Relaxed structures: Al2AsSb

One point defect at a time was put into Al2AsSb: Al vacancy; H interstitial. The perfect cell has 28 atoms. Its lattice was held, and the atoms relaxed.

A neutral Al vacancy in Al2AsSb (R-3m), 28-atom cell, relaxed in r2SCAN:
{"group": "R3", "cell": {"a": 10.072, "c": 19.84}, "sites": [["Al", "3a", 0, 0, 0.5498], ["Al", "9b", 0.0467, 0.8023, 0.694], ["Al", "9b", 0.0575, 0.8153, 0.2144], ["Al", "9b", 0.1475, 0.4333, 0.5502], ["Al", "9b", 0.148, 0.4257, 0.0256], ["As", "3a", 0, 0, 0.2867], ["As", "9b", 0.0516, 0.798, 0.9453], ["As", "9b", 0.1396, 0.4293, 0.289], ["Sb", "3a", 0, 0, 0.7848], ["Sb", "9b", 0.0611, 0.8234, 0.4546], ["Sb", "9b", 0.1687, 0.4704, 0.7779]]}

A neutral Al vacancy in Al2AsSb (R-3m), 28-atom cell, relaxed in PBEsol:
{"group": "R3", "cell": {"a": 9.985, "c": 19.909}, "sites": [["Al", "3a", 0, 0, 0.4484], ["Al", "9b", 0.0398, 0.2364, 0.1192], ["Al", "9b", 0.0596, 0.2425, 0.6427], ["Al", "9b", 0.1356, 0.7144, 0.9723], ["Al", "9b", 0.1426, 0.7212, 0.4521], ["As", "3a", 0, 0, 0.7156], ["As", "9b", 0.0445, 0.2376, 0.3765], ["As", "9b", 0.1337, 0.7116, 0.7203], ["Sb", "3a", 0, 0, 0.2148], ["Sb", "9b", 0.0328, 0.2027, 0.8869], ["Sb", "9b", 0.1582, 0.7262, 0.2124]]}

A neutral H interstitial in Al2AsSb (R-3m), 28-atom cell, relaxed in r2SCAN:
29
Lattice="-1.9035 -5.4949 6.6134 -3.807 4.3959 6.6134 -5.7105 -1.099 -6.6134" pbc="T T T"
Al -5.702 -1.132 -1.462
As -5.711 -3.324 0.023
As -7.589 -0.051 0.02
As -3.785 0.01 -0.023
As -9.517 3.266 0.025
Al -3.83 -2.108 1.367
Al -5.704 -5.518 1.479
Al -7.603 -2.222 1.52
Al -9.498 1.028 1.499
Al -5.665 1.069 1.48
Al -1.9 1.068 1.55
Sb -7.562 -4.43 3.343
Sb -3.771 -4.166 3.308
Sb -1.909 -1.184 3.307
Sb -5.702 -1.08 3.334
Sb -7.648 2.095 3.277
Sb -9.466 -1.136 3.393
Sb -3.802 2.161 3.38
H -4.271 -5.825 4.006
Al -9.495 -3.34 5.209
Al -1.905 -3.322 5.209
Al -5.689 -3.24 5.177
Al -3.765 -0.06 5.187
Al -7.606 -0.027 5.204
Al -5.634 3.109 5.332
As -7.587 -2.22 6.682
As -3.797 -2.211 6.708
As -5.694 0.991 6.692
Al -5.703 -1.171 8.214

A neutral H interstitial in Al2AsSb (R-3m), 28-atom cell, relaxed in PBEsol:
29
Lattice="-1.8869 -5.4471 6.6364 -3.7739 4.3577 6.6364 -5.6608 -1.0894 -6.6364" pbc="T T T"
H -2.589 -0.473 -2.819
Al -5.652 -1.126 -1.443
As -5.649 -3.284 0.041
As -7.505 -0.042 0.047
As -3.732 0.013 -0.027
As -9.421 3.239 0.039
Al -3.771 -2.107 1.397
Al -5.658 -5.457 1.485
Al -7.523 -2.205 1.537
Al -9.437 1.028 1.465
Al -5.602 1.064 1.493
Al -1.876 1.061 1.544
Sb -3.732 -4.171 3.339
Sb -1.88 -1.168 3.339
Sb -7.592 2.049 3.317
Sb -7.488 -4.399 3.366
Sb -9.381 -1.109 3.402
Sb -5.629 -1.071 3.356
Sb -3.762 2.162 3.399
Al -9.394 -3.306 5.244
Al -5.634 -3.215 5.22
Al -7.532 -0.037 5.25
Al -3.719 -0.044 5.222
Al -1.87 -3.293 5.253
Al -5.594 3.156 5.293
As -7.517 -2.194 6.728
As -3.75 -2.189 6.729
As -5.641 1.011 6.696
Al -5.634 -1.13 8.22
